Relaxed structures: MgZn4S4Se

Films of MgZn4S4Se with (11-20) faces were cut to different thicknesses. Each has the bulk's composition, and bare surfaces. Indices refer to the conventional cell of the ordered crystal (R3m). The in-plane lattice was held at the bulk's, and all atoms relaxed.

The (11-20) surface of MgZn4S4Se (R3m), 3.9 Å film, relaxed in r2SCAN:
20
Lattice="16.0507 -0.0023 0 -0.9401 6.6655 0 0 0 14.9324" pbc="T T F"
S 13.31 3.206 6.225
Se 0.061 5.823 6.27
S 3.949 1.563 6.487
S 6.844 3.919 6.481
S 9.87 6.236 6.577
Zn 15.309 3.726 7.081
Zn 6.023 1.951 7.221
Zn 8.912 4.25 7.223
Zn 2.198 6.234 7.176
Mg 11.914 4.74 7.44
Mg 12.384 1.407 7.492
Zn 9.382 0.917 7.709
Zn 5.553 5.284 7.711
Zn 2.668 2.901 7.756
Zn 15.779 0.393 7.852
S 10.34 2.903 8.356
S 3.479 4.896 8.446
S 7.314 0.586 8.451
Se 0.531 2.49 8.662
S 12.84 6.538 8.707

The (11-20) surface of MgZn4S4Se (R3m), 3.9 Å film, relaxed in PBEsol:
20
Lattice="15.9775 0 0 -0.9348 6.6283 0 0 0 14.9324" pbc="T T F"
S 13.251 3.197 6.205
Se 0.061 5.79 6.266
S 3.931 1.552 6.476
S 6.812 3.898 6.471
S 9.822 6.203 6.563
Zn 15.237 3.705 7.087
Zn 5.998 1.938 7.222
Zn 8.873 4.224 7.224
Zn 2.191 6.195 7.183
Mg 11.863 4.725 7.438
Mg 12.331 1.411 7.494
Zn 9.34 0.91 7.709
Zn 2.658 2.881 7.75
Zn 5.531 5.252 7.71
Zn 15.705 0.391 7.846
S 10.289 2.889 8.369
S 7.279 0.584 8.461
S 3.464 4.866 8.457
Se 0.528 2.476 8.667
S 12.784 6.511 8.727

The (11-20) surface of MgZn4S4Se (R3m), 5.8 Å film, relaxed in r2SCAN:
30
Lattice="16.0507 -0.0023 0 -0.9401 6.6655 0 0 0 16.8647" pbc="T T F"
S 13.264 2.994 6.326
Se 0.054 5.717 6.26
S 10.336 0.22 6.434
S 3.87 1.652 6.439
S 6.609 4.271 6.441
Mg 12.647 0.736 6.691
Zn 15.391 3.521 6.803
Zn 6.014 2.151 6.921
Zn 8.747 4.785 6.912
Zn 2.291 6.201 6.895
S 7.182 0.864 8.432
Zn 9.534 1.152 8.432
Se 0.6 2.269 8.432
Zn 3.047 2.579 8.432
S 9.927 3.497 8.432
Mg 12.367 3.869 8.432
S 3.434 4.918 8.432
Zn 5.776 5.208 8.432
S 12.901 6.243 8.432
Zn -0.805 6.515 8.432
Zn 6.014 2.151 9.944
Zn 8.747 4.785 9.952
Zn 2.291 6.201 9.969
Zn 15.391 3.521 10.061
Mg 12.647 0.736 10.174
S 10.336 0.22 10.43
S 3.87 1.652 10.425
S 6.609 4.271 10.424
S 13.264 2.994 10.538
Se 0.054 5.717 10.605

The (11-20) surface of MgZn4S4Se (R3m), 5.8 Å film, relaxed in PBEsol:
30
Lattice="15.9775 0 0 -0.9348 6.6283 0 0 0 16.8647" pbc="T T F"
S 13.204 2.994 6.311
Se 0.055 5.691 6.261
S 10.271 0.224 6.433
S 3.848 1.648 6.439
S 6.572 4.251 6.442
Mg 12.584 0.738 6.707
Zn 15.321 3.505 6.825
Zn 5.981 2.142 6.944
Zn 8.702 4.759 6.935
Zn 2.281 6.169 6.919
S 7.154 0.853 8.432
Zn 9.494 1.138 8.432
Se 0.607 2.248 8.432
Zn 3.044 2.558 8.432
S 9.883 3.469 8.432
Mg 12.324 3.84 8.432
S 3.429 4.883 8.432
Zn 5.758 5.172 8.432
S 12.862 6.211 8.432
Zn -0.784 6.465 8.432
Zn 5.981 2.142 9.921
Zn 8.702 4.759 9.93
Zn 2.281 6.169 9.945
Zn 15.321 3.505 10.04
Mg 12.584 0.738 10.158
S 10.271 0.224 10.432
S 3.848 1.648 10.425
S 6.572 4.251 10.423
S 13.204 2.994 10.554
Se 0.055 5.691 10.604

The (11-20) surface of MgZn4S4Se (R3m), 7.7 Å film, relaxed in r2SCAN:
40
Lattice="16.0507 -0.0023 0 -0.9401 6.6655 0 0 0 18.797" pbc="T T F"
S 13.276 3.004 6.248
Se 0.07 5.717 6.188
S 10.298 0.217 6.42
S 3.874 1.651 6.436
S 6.615 4.263 6.437
Mg 12.585 0.793 6.749
Zn 15.377 3.555 6.833
Zn 5.983 2.182 7.032
Zn 8.722 4.804 7.023
Zn 2.254 6.231 6.99
Zn 9.468 1.205 8.327
Zn 2.993 2.639 8.32
Mg 12.348 3.914 8.282
Zn 5.736 5.257 8.323
Zn -0.88 6.579 8.253
S 12.851 6.28 8.448
S 7.143 0.895 8.507
Se 0.563 2.303 8.454
S 9.922 3.522 8.485
S 3.412 4.954 8.487
S 10.392 0.189 10.312
S 3.882 1.621 10.31
S 13.321 2.947 10.349
S 6.673 4.228 10.29
Se 0.093 5.636 10.343
Mg 12.818 0.581 10.515
Zn 6.206 1.924 10.474
Zn -0.41 3.246 10.544
Zn 8.998 4.538 10.47
Zn 2.523 5.971 10.477
Zn 9.192 1.471 11.774
Zn 2.724 2.899 11.807
Zn 5.513 5.515 11.765
Zn 15.847 0.223 11.964
Mg 12.115 4.126 12.048
S 7.085 0.931 12.36
S 9.828 3.55 12.378
S 3.404 4.984 12.361
S 12.806 6.337 12.549
Se 0.54 2.384 12.609

The (11-20) surface of MgZn4S4Se (R3m), 7.7 Å film, relaxed in PBEsol:
40
Lattice="15.9775 0 0 -0.9348 6.6283 0 0 0 18.797" pbc="T T F"
S 13.219 3.004 6.23
Se 0.073 5.689 6.194
S 10.233 0.218 6.424
S 3.853 1.645 6.443
S 6.579 4.242 6.444
Mg 12.518 0.803 6.782
Zn 15.305 3.541 6.858
Zn 2.242 6.2 7.019
Zn 5.95 2.172 7.061
Zn 8.675 4.777 7.051
Zn 9.425 1.192 8.336
Zn 2.987 2.62 8.328
Mg 12.298 3.895 8.273
Zn 5.714 5.222 8.332
Zn -0.865 6.536 8.256
S 7.113 0.885 8.518
Se 0.568 2.287 8.464
S 9.876 3.495 8.496
S 3.402 4.921 8.498
S 12.808 6.253 8.463
S 10.343 0.181 10.301
S 3.869 1.607 10.299
S 13.276 2.938 10.334
S 6.645 4.199 10.279
Se 0.1 5.601 10.333
Mg 12.766 0.581 10.524
Zn 6.181 1.908 10.465
Zn -0.397 3.222 10.541
Zn 8.957 4.506 10.462
Zn 2.519 5.934 10.469
Zn 9.142 1.463 11.746
Zn 5.483 5.487 11.736
Zn 2.71 2.885 11.778
Zn 15.772 0.227 11.939
Mg 12.05 4.117 12.015
S 7.046 0.928 12.353
S 9.765 3.532 12.373
S 3.386 4.96 12.354
Se 0.54 2.375 12.604
S 12.751 6.318 12.567
